Relaxed structures: V2MoO8

In V2MoO8, every V atom was replaced by Nb or Ta. Each began in the structure of V2MoO8, and the atoms and the lattice relaxed within its symmetry.

Ta2MoO8 (Cmm2), unstable to distortion according to a learned potential, relaxed in PBEsol (VASP):
{"group": "Cmm2", "cell": {"a": 3.789, "b": 20.632, "c": 3.885}, "sites": [["Mo", "2b", 0, 0.5, 0.0315], ["O", "2a", 0, 0, 0.9793], ["O", "2b", 0, 0.5, 0.476], ["O", "4e", 0, 0.2104, 0.9583], ["O", "4e", 0, 0.3166, 0.4573], ["O", "4e", 0, 0.409, 0.9642], ["Ta", "4e", 0, 0.3169, 0.9503]]}

Nb2MoO8 (Cmm2), held on the lattice of V2MoO8, relaxed in r2SCAN (VASP):
{"group": "Cmm2", "cell": {"a": 3.655, "b": 19.211, "c": 4.073}, "sites": [["Mo", "2b", 0, 0.5, 0.9429], ["Nb", "4e", 0, 0.317, 0.9822], ["O", "2a", 0, 0, 0.0157], ["O", "2b", 0, 0.5, 0.5277], ["O", "4e", 0, 0.2083, 0.0622], ["O", "4e", 0, 0.3164, 0.5493], ["O", "4e", 0, 0.4097, 0.0897]]}

Nb2MoO8 (Cmm2), held on the lattice of V2MoO8, relaxed in PBEsol (VASP):
{"group": "Cmm2", "cell": {"a": 3.659, "b": 19.209, "c": 4.018}, "sites": [["Mo", "2b", 0, 0.5, 0.0539], ["Nb", "4e", 0, 0.3165, 0.0132], ["O", "2a", 0, 0, 0.986], ["O", "2b", 0, 0.5, 0.4768], ["O", "4e", 0, 0.2083, 0.9365], ["O", "4e", 0, 0.3155, 0.4542], ["O", "4e", 0, 0.4095, 0.9112]]}
